HfZrTi6Pd8In4Sb4 (C2)

This crystal was derived from Ti2Ni2InSb (I-42d) by replacing 25% of the Ti by Zr in an ordered pattern, then replacing Ni by Pd, then replacing 50% of the Zr by Hf in an ordered pattern.

How was it computed?
We optimised the atoms and lattice with plane-wave HSE06, keeping the symmetry. We then ran r2SCAN+SOC on the result. For comparison we relaxed it with r2SCAN.

Computing times, on virtual CPUs of a shared Intel Xeon server
Method | k-points | One run
HSE06 | 3×3×3 | 5.8 min on 6 CPUs
r2SCAN | 3×3×3 | 2.3 min on 6 CPUs
r2SCAN+SOC | 3×3×3 | 4.9 min on 8 CPUs
HSE12 | 2×2×2 | 6 min on 2 CPUs
One run is the wall time to compute the 24-atom cell from scratch, at fixed geometry with those k-points, plus any analysis of its bands, orbitals and charges, which differs between methods. Semilocal runs correct the energies, forces and stresses of HSE06 and HSE12 for a coarse k-mesh, and a single run's time leaves them out.

Where are the atoms?
The crystal is monoclinic, C2 (No. 5), with a = 8.756 Å, b = 12.442 Å, c = 8.750 Å, β = 90.1°. Its sites are Hf 2a (0, 0.7463, 0); Zr 2b (0, 0.2464, 1/2); Ti 2a (0, 0.2550, 0), 2b (0, 0.7547, 1/2), 4c (0.250, 0.0053, 0.250), 4c (0.250, 0.4948, 0.250); Pd 4c (0.257, 0.6236, 0.004), 4c (0.258, 0.1231, 0.504), 4c (0.004, 0.8764, 0.250), 4c (0.004, 0.3767, 0.751); In 2a (0, 0.5005, 0), 2b (0, 0.9998, 1/2), 4c (0.250, 1/4, 0.250); Sb 2a (0, 0.9993, 0), 2b (0, 0.4989, 1/2), 4c (0.250, 0.7497, 0.250).

What is known of its stability?
At 0 K, the machine-learned potential MACE-MPA-0+D3(BJ) finds no imaginary vibration at the zone centre.

What does the calculation predict?
Property | Method and value
Band gap (eV) | HSE06 gives 0.69, r2SCAN gives 0.51, r2SCAN+SOC gives 0.50
Formation energy (eV/atom) | HSE06 gives −0.710, r2SCAN gives −0.646
Volume per atom (Å³) | HSE06 gives 19.86, r2SCAN gives 20.05
Harmonic-mean hole mass (m_e) | HSE06 gives 0.82, r2SCAN gives 0.84

In HSE06 the gap is nearly direct in this ordered cell.